Relaxed structures: Hf3TiCN3

In Hf3TiCN3, every Ti atom was replaced by Nb, Mo or W. Each began in the structure of Hf3TiCN3, and the atoms and the lattice relaxed within its symmetry.

Hf3TiCN3 (Amm2), relaxed in PBEsol:
{"group": "Amm2", "cell": {"a": 3.167, "b": 6.321, "c": 8.914}, "sites": [["C", "2a", 0, 0, 0.746], ["Hf", "2a", 0, 0, 0.9969], ["Hf", "4e", 0.5, 0.2492, 0.7495], ["N", "2a", 0, 0, 0.2527], ["N", "4e", 0.5, 0.2455, 0.5001], ["Ti", "2a", 0, 0, 0.5051]]}

Hf3TiCN3 (Amm2), relaxed in r2SCAN+D3(BJ)-ATM:
{"group": "Amm2", "cell": {"a": 3.179, "b": 6.35, "c": 8.951}, "sites": [["C", "2a", 0, 0, 0.7466], ["Hf", "2a", 0, 0, 0.9962], ["Hf", "4e", 0.5, 0.2485, 0.7495], ["N", "2a", 0, 0, 0.2518], ["N", "4e", 0.5, 0.2469, 0.5002], ["Ti", "2a", 0, 0, 0.5061]]}

Hf3TiCN3 (Amm2), relaxed in HSE06:
{"group": "Amm2", "cell": {"a": 3.18, "b": 6.346, "c": 8.958}, "sites": [["C", "2a", 0, 0, 0.7459], ["Hf", "2a", 0, 0, 0.9957], ["Hf", "4e", 0.5, 0.2487, 0.7493], ["N", "2a", 0, 0, 0.2521], ["N", "4e", 0.5, 0.2454, 0.5002], ["Ti", "2a", 0, 0, 0.5073]]}

Hf3TiCN3 (Amm2), relaxed in HISS+SOC:
{"group": "Amm2", "cell": {"a": 3.169, "b": 6.329, "c": 8.933}, "sites": [["C", "2a", 0, 0, 0.7461], ["Hf", "2a", 0, 0, 0.9953], ["Hf", "4e", 0.5, 0.2484, 0.7492], ["N", "2a", 0, 0, 0.2517], ["N", "4e", 0.5, 0.2456, 0.5003], ["Ti", "2a", 0, 0, 0.5079]]}

Hf3NbCN3 (Amm2), relaxed in r2SCAN+D3(BJ)-ATM:
{"group": "Amm2", "cell": {"a": 3.195, "b": 6.395, "c": 9.042}, "sites": [["C", "2a", 0, 0, 0.7508], ["Hf", "2a", 0, 0, 0.9944], ["Hf", "4e", 0.5, 0.248, 0.7488], ["N", "2a", 0, 0, 0.2479], ["N", "4e", 0.5, 0.2453, 0.0006], ["Nb", "2a", 0, 0, 0.5081]]}

Hf3NbCN3 (Amm2), relaxed in HISS+SOC:
{"group": "Amm2", "cell": {"a": 3.18, "b": 6.386, "c": 9.015}, "sites": [["C", "2a", 0, 0, 0.7511], ["Hf", "2a", 0, 0, 0.994], ["Hf", "4e", 0.5, 0.2475, 0.7486], ["N", "2a", 0, 0, 0.2476], ["N", "4e", 0.5, 0.2454, 0.0006], ["Nb", "2a", 0, 0, 0.5088]]}

Hf3MoCN3 (Amm2), relaxed in PBEsol:
{"group": "Amm2", "cell": {"a": 3.173, "b": 6.311, "c": 8.969}, "sites": [["C", "2a", 0, 0, 0.7519], ["Hf", "2a", 0, 0, 0.993], ["Hf", "4e", 0.5, 0.2487, 0.7478], ["Mo", "2a", 0, 0, 0.5115], ["N", "2a", 0, 0, 0.2475], ["N", "4e", 0.5, 0.2482, 0.0003]]}

Hf3MoCN3 (Amm2), relaxed in r2SCAN+D3(BJ)-ATM:
{"group": "Amm2", "cell": {"a": 3.185, "b": 6.34, "c": 9.035}, "sites": [["C", "2a", 0, 0, 0.7543], ["Hf", "2a", 0, 0, 0.9923], ["Hf", "4e", 0.5, 0.2476, 0.7465], ["Mo", "2a", 0, 0, 0.5138], ["N", "2a", 0, 0, 0.2464], ["N", "4e", 0.5, 0.2453, 0.0002]]}

Hf3MoCN3 (Amm2), relaxed in HSE06:
{"group": "Amm2", "cell": {"a": 3.18, "b": 6.342, "c": 9.046}, "sites": [["C", "2a", 0, 0, 0.7555], ["Hf", "2a", 0, 0, 0.9923], ["Hf", "4e", 0.5, 0.2472, 0.746], ["Mo", "2a", 0, 0, 0.5142], ["N", "2a", 0, 0, 0.2457], ["N", "4e", 0.5, 0.2453, 0.0002]]}

Hf3MoCN3 (Amm2), relaxed in HISS+SOC:
{"group": "Amm2", "cell": {"a": 3.174, "b": 6.323, "c": 9.044}, "sites": [["C", "2a", 0, 0, 0.7583], ["Hf", "2a", 0, 0, 0.9927], ["Hf", "4e", 0.5, 0.2458, 0.7448], ["Mo", "2a", 0, 0, 0.5149], ["N", "2a", 0, 0, 0.2446], ["N", "4e", 0.5, 0.2447, 0.9999]]}

Hf3WCN3 (Amm2), unstable to distortion according to a learned potential, relaxed in PBEsol:
{"group": "Amm2", "cell": {"a": 3.168, "b": 6.309, "c": 8.967}, "sites": [["C", "2a", 0, 0, 0.7509], ["Hf", "2a", 0, 0, 0.9922], ["Hf", "4e", 0.5, 0.2482, 0.7474], ["N", "2a", 0, 0, 0.2508], ["N", "4e", 0.5, 0.2468, 0.4992], ["W", "2a", 0, 0, 0.5128]]}

Hf3WCN3 (Amm2), unstable to distortion according to a learned potential, relaxed in r2SCAN+D3(BJ)-ATM:
{"group": "Amm2", "cell": {"a": 3.178, "b": 6.331, "c": 9.034}, "sites": [["C", "2a", 0, 0, 0.7537], ["Hf", "2a", 0, 0, 0.9909], ["Hf", "4e", 0.5, 0.2468, 0.7459], ["N", "2a", 0, 0, 0.2494], ["N", "4e", 0.5, 0.249, 0.4989], ["W", "2a", 0, 0, 0.5164]]}

Hf3WCN3 (Amm2), unstable to distortion according to a learned potential, relaxed in HSE06:
{"group": "Amm2", "cell": {"a": 3.173, "b": 6.335, "c": 9.048}, "sites": [["C", "2a", 0, 0, 0.7548], ["Hf", "2a", 0, 0, 0.9907], ["Hf", "4e", 0.5, 0.2465, 0.7456], ["N", "2a", 0, 0, 0.2487], ["N", "4e", 0.5, 0.2488, 0.4988], ["W", "2a", 0, 0, 0.517]]}

Hf3WCN3 (Amm2), unstable to distortion according to a learned potential, relaxed in HISS+SOC:
{"group": "Amm2", "cell": {"a": 3.167, "b": 6.32, "c": 9.029}, "sites": [["C", "2a", 0, 0, 0.7565], ["Hf", "2a", 0, 0, 0.9912], ["Hf", "4e", 0.5, 0.2453, 0.745], ["N", "2a", 0, 0, 0.2479], ["N", "4e", 0.5, 0.2499, 0.4987], ["W", "2a", 0, 0, 0.517]]}
